Relaxed structures: Nb2AuC

One point defect at a time was put into Nb2AuC: Nb vacancy; Au vacancy; Nb interstitial. The perfect cell has 28 atoms. Its lattice was held, and the atoms relaxed.

Nb2AuC (R-3m), relaxed in PBEsol:
{"group": "R-3m", "cell": {"a": 3.134, "c": 20.689}, "sites": [["Au", "3a", 0, 0, 0], ["C", "3b", 0, 0, 0.5], ["Nb", "6c", 0, 0, 0.2236]]}

A neutral Nb vacancy in Nb2AuC (R-3m), 28-atom cell, relaxed in r2SCAN:
{"group": "R3", "cell": {"a": 8.374, "c": 20.79}, "sites": [["Au", "3a", 0, 0, 0.9988], ["Au", "9b", 0.0353, 0.7959, 0.6669], ["Au", "9b", 0.1279, 0.4039, 0.0013], ["C", "3a", 0, 0, 0.5014], ["C", "9b", 0.0495, 0.8026, 0.1661], ["C", "9b", 0.1403, 0.4278, 0.5001], ["Nb", "3a", 0, 0, 0.7764], ["Nb", "9b", 0.0466, 0.8066, 0.889], ["Nb", "9b", 0.0571, 0.8211, 0.441], ["Nb", "9b", 0.1447, 0.4249, 0.2232], ["Nb", "9b", 0.1506, 0.4373, 0.7789]]}

A neutral Nb vacancy in Nb2AuC (R-3m), 28-atom cell, relaxed in PBEsol:
{"group": "R3", "cell": {"a": 8.293, "c": 20.689}, "sites": [["Au", "3a", 0, 0, 0.999], ["Au", "9b", 0.0407, 0.8014, 0.6668], ["Au", "9b", 0.1338, 0.411, 0.001], ["C", "3a", 0, 0, 0.5011], ["C", "9b", 0.0486, 0.8044, 0.1664], ["C", "9b", 0.1402, 0.4277, 0.5002], ["Nb", "3a", 0, 0, 0.7764], ["Nb", "9b", 0.0469, 0.8066, 0.8894], ["Nb", "9b", 0.0563, 0.8193, 0.4411], ["Nb", "9b", 0.1449, 0.4249, 0.2235], ["Nb", "9b", 0.149, 0.436, 0.7781]]}

A neutral Au vacancy in Nb2AuC (R-3m), 28-atom cell, relaxed in r2SCAN:
{"group": "R-3", "cell": {"a": 8.374, "c": 20.79}, "sites": [["Au", "18f", 0.0558, 0.808, 0.667], ["C", "3b", 0, 0, 0.5], ["C", "18f", 0.0449, 0.8059, 0.1682], ["Nb", "6c", 0, 0, 0.2241], ["Nb", "18f", 0.0458, 0.8114, 0.8902], ["Nb", "18f", 0.0465, 0.8083, 0.443]]}

A neutral Au vacancy in Nb2AuC (R-3m), 28-atom cell, relaxed in PBEsol:
{"group": "R-3", "cell": {"a": 8.293, "c": 20.689}, "sites": [["Au", "18f", 0.0541, 0.81, 0.6669], ["C", "3b", 0, 0, 0.5], ["C", "18f", 0.045, 0.8064, 0.1676], ["Nb", "6c", 0, 0, 0.2238], ["Nb", "18f", 0.046, 0.8101, 0.8906], ["Nb", "18f", 0.0472, 0.8087, 0.4429]]}

A neutral Nb interstitial in Nb2AuC (R-3m), 28-atom cell, relaxed in r2SCAN:
{"group": "P-1", "cell": {"a": 8.374, "b": 8.374, "c": 8.45, "alpha": 60.3, "beta": 60.3, "gamma": 60.0}, "sites": [["Au", "1d", 0.5, 0, 0], ["Au", "2i", 0.1152, 0.2252, 0.9993], ["Au", "2i", 0.2451, 0.4613, 0.9983], ["Au", "2i", 0.3661, 0.7229, 0.0008], ["C", "1g", 0, 0.5, 0.5], ["C", "2i", 0.1466, 0.7917, 0.4973], ["C", "2i", 0.2943, 0.0771, 0.4906], ["C", "2i", 0.4296, 0.3605, 0.4976], ["Nb", "1a", 0, 0, 0], ["Nb", "2i", 0.0089, 0.7902, 0.3384], ["Nb", "2i", 0.1339, 0.5036, 0.6647], ["Nb", "2i", 0.1564, 0.0778, 0.3373], ["Nb", "2i", 0.2739, 0.7825, 0.6733], ["Nb", "2i", 0.2973, 0.3709, 0.3311], ["Nb", "2i", 0.4133, 0.0679, 0.6712], ["Nb", "2i", 0.4423, 0.6538, 0.3286]]}

A neutral Nb interstitial in Nb2AuC (R-3m), 28-atom cell, relaxed in PBEsol:
{"group": "P-1", "cell": {"a": 8.293, "b": 8.293, "c": 8.395, "alpha": 60.4, "beta": 60.4, "gamma": 60.0}, "sites": [["Au", "1d", 0.5, 0, 0], ["Au", "2i", 0.1173, 0.2246, 0.9985], ["Au", "2i", 0.2428, 0.4637, 0.9989], ["Au", "2i", 0.3678, 0.7224, 0.001], ["C", "1g", 0, 0.5, 0.5], ["C", "2i", 0.1467, 0.7916, 0.4975], ["C", "2i", 0.2932, 0.0768, 0.4924], ["C", "2i", 0.43, 0.3603, 0.4974], ["Nb", "1a", 0, 0, 0], ["Nb", "2i", 0.0095, 0.7901, 0.3378], ["Nb", "2i", 0.134, 0.503, 0.6646], ["Nb", "2i", 0.156, 0.0789, 0.3368], ["Nb", "2i", 0.274, 0.7827, 0.6736], ["Nb", "2i", 0.2976, 0.3707, 0.3306], ["Nb", "2i", 0.4139, 0.0674, 0.6718], ["Nb", "2i", 0.4422, 0.654, 0.3282]]}
